Relaxed structures: Ba3Au2Zn2P4

One point defect at a time was put into Ba3Au2Zn2P4: Ba vacancy (next to 6 Au and 6 P); Au vacancy; P-on-Au antisite. The perfect cell has 33 atoms. Its lattice was held, and the atoms relaxed.

A neutral Ba vacancy (next to 6 Au and 6 P) in Ba3Au2Zn2P4 (P-3m1), 33-atom cell, relaxed in r2SCAN:
{"group": "P-31m", "cell": {"a": 7.486, "c": 16.555}, "sites": [["Au", "6k", 0, 0.3272, 0.8602], ["Ba", "2c", "1/3", "2/3", 0], ["Ba", "2e", 0, 0, 0.2814], ["Ba", "4h", "1/3", "2/3", 0.2821], ["P", "6k", 0, 0.3332, 0.5934], ["P", "6k", 0, 0.3348, 0.1435], ["Zn", "6k", 0, 0.3332, 0.4455]]}

A neutral Ba vacancy (next to 6 Au and 6 P) in Ba3Au2Zn2P4 (P-3m1), 33-atom cell, relaxed in PBEsol:
{"group": "P-31m", "cell": {"a": 7.386, "c": 16.381}, "sites": [["Au", "6k", 0, 0.3283, 0.86], ["Ba", "2c", "1/3", "2/3", 0], ["Ba", "2e", 0, 0, 0.2816], ["Ba", "4h", "1/3", "2/3", 0.2825], ["P", "6k", 0, 0.3332, 0.5941], ["P", "6k", 0, 0.3345, 0.1438], ["Zn", "6k", 0, 0.3332, 0.4445]]}

A neutral Au vacancy in Ba3Au2Zn2P4 (P-3m1), 33-atom cell, relaxed in r2SCAN:
{"group": "P31m", "cell": {"a": 7.486, "c": 16.555}, "sites": [["Au", "2b", "1/3", "2/3", 0.1412], ["Au", "3c", 0, 0.6646, 0.8617], ["Ba", "3c", 0, 0.3224, 0.008], ["Ba", "3c", 0, 0.3237, 0.2757], ["Ba", "3c", 0, 0.3332, 0.718], ["P", "1a", 0, 0, 0.4061], ["P", "1a", 0, 0, 0.8605], ["P", "2b", "1/3", "2/3", 0.4042], ["P", "2b", "1/3", "2/3", 0.8617], ["P", "3c", 0, 0.6626, 0.1403], ["P", "3c", 0, 0.6665, 0.5932], ["Zn", "1a", 0, 0, 0.5536], ["Zn", "2b", "1/3", "2/3", 0.5522], ["Zn", "3c", 0, 0.6646, 0.443]]}

A neutral Au vacancy in Ba3Au2Zn2P4 (P-3m1), 33-atom cell, relaxed in PBEsol:
{"group": "P31m", "cell": {"a": 7.386, "c": 16.381}, "sites": [["Au", "2b", "1/3", "2/3", 0.1419], ["Au", "3c", 0, 0.665, 0.8615], ["Ba", "3c", 0, 0.3225, 0.0082], ["Ba", "3c", 0, 0.3237, 0.2764], ["Ba", "3c", 0, 0.3333, 0.7173], ["P", "1a", 0, 0, 0.4056], ["P", "1a", 0, 0, 0.8604], ["P", "2b", "1/3", "2/3", 0.4032], ["P", "2b", "1/3", "2/3", 0.8616], ["P", "3c", 0, 0.665, 0.1404], ["P", "3c", 0, 0.6665, 0.5938], ["Zn", "1a", 0, 0, 0.5546], ["Zn", "2b", "1/3", "2/3", 0.5531], ["Zn", "3c", 0, 0.6647, 0.4419]]}

A neutral P-on-Au antisite in Ba3Au2Zn2P4 (P-3m1), 33-atom cell, relaxed in r2SCAN:
{"group": "P31m", "cell": {"a": 7.486, "c": 16.555}, "sites": [["Au", "2b", "1/3", "2/3", 0.1408], ["Au", "3c", 0, 0.6641, 0.8596], ["Ba", "3c", 0, 0.3202, 0.0003], ["Ba", "3c", 0, 0.3206, 0.2813], ["Ba", "3c", 0, 0.3331, 0.7185], ["P", "1a", 0, 0, 0.1403], ["P", "1a", 0, 0, 0.4096], ["P", "1a", 0, 0, 0.8556], ["P", "2b", "1/3", "2/3", 0.4052], ["P", "2b", "1/3", "2/3", 0.861], ["P", "3c", 0, 0.6543, 0.14], ["P", "3c", 0, 0.6659, 0.594], ["Zn", "1a", 0, 0, 0.556], ["Zn", "2b", "1/3", "2/3", 0.554], ["Zn", "3c", 0, 0.6638, 0.4453]]}

A neutral P-on-Au antisite in Ba3Au2Zn2P4 (P-3m1), 33-atom cell, relaxed in PBEsol:
{"group": "P31m", "cell": {"a": 7.386, "c": 16.381}, "sites": [["Au", "2b", "1/3", "2/3", 0.1413], ["Au", "3c", 0, 0.6647, 0.8595], ["Ba", "3c", 0, 0.3216, 0.2818], ["Ba", "3c", 0, 0.3216, 0.0012], ["Ba", "3c", 0, 0.3331, 0.7173], ["P", "1a", 0, 0, 0.1409], ["P", "1a", 0, 0, 0.4088], ["P", "1a", 0, 0, 0.8566], ["P", "2b", "1/3", "2/3", 0.4046], ["P", "2b", "1/3", "2/3", 0.8605], ["P", "3c", 0, 0.6631, 0.1404], ["P", "3c", 0, 0.6661, 0.5944], ["Zn", "1a", 0, 0, 0.5566], ["Zn", "2b", "1/3", "2/3", 0.5546], ["Zn", "3c", 0, 0.6639, 0.4436]]}
